Computed properties of Cd2HgZnSe4 (Pm)

This crystal was built from Cd2HgZnTe4 (Pm; itself made from CdTe by substitution) by replacing Te by Se.

We optimised the atoms and lattice with plane-wave r2SCAN in VASP, keeping the symmetry. We then ran the hybrid HSE06@PBE (GPAW) on the result. For comparison we relaxed it with PBEsol (VASP) and the machine-learned potential MACE-MPA-0.

Computing times, on virtual CPUs of a shared Intel Xeon server
Method | k-points | One run
r2SCAN (VASP) | 3×5×3 | not given
r2SCAN (GPAW) | 3×5×3 | 4.3 min on 8 CPUs
PBEsol (VASP) | 3×5×3 | not given
GLLB-SC (GPAW) | 3×5×3 | 47 s on 4 CPUs
HSE06@PBE (GPAW) | 2×3×2 | 72 s on 2 CPUs
MACE-MPA-0 | n/a | under 1 s on 1 CPU
One run is the wall time to compute the 8-atom cell from scratch, at fixed geometry with those k-points, plus any analysis of its bands, orbitals and charges, which differs between methods.

Spin-orbit coupling is left out of the properties listed below, though the crystal holds Hg.

The crystal is monoclinic (Pm). Its primitive cell in fractional coordinates:
a, b, c = 6.986, 4.252, 7.393 Å; α, β, γ = 90°, 90°, 90°
Zn 0.0016 0.5 0.8331
Cd 0.0028 0 0.336
Cd 0.4941 0 0.6741
Se 0.649 0.5 0.828
Se 0.1169 0.5 0.1484
Se 0.6228 0 0.3385
Se 0.1137 0 0.6839
Hg 0.4992 0.5 0.158

Zn has 4 Se at 2.46 to 2.52 Å; Cd has 4 Se at 2.64 to 2.69 Å; Hg has 4 Se at 2.65 to 2.67 Å.

Property | Method and value
Band gap (eV) | r2SCAN gives 0.64, HSE06@PBE gives 1.04, PBEsol gives 0.15
Formation energy (eV/atom) | r2SCAN gives −0.627, PBEsol gives −0.475, MACE-MPA-0 gives −0.540
Volume per atom (Å³) | r2SCAN gives 27.45, PBEsol gives 26.87, MACE-MPA-0 gives 28.67
Bulk modulus (GPa) | MACE-MPA-0 gives 43
Harmonic-mean electron mass (m_e) | r2SCAN gives 0.070
Harmonic-mean hole mass (m_e) | r2SCAN gives 0.20

In r2SCAN the gap is direct; the valence edge is mainly Se p; the conduction edge is mainly Se s, Cd s and Hg s.

At 0 K, MACE-MPA-0 finds no imaginary vibration in a supercell of 16 atoms.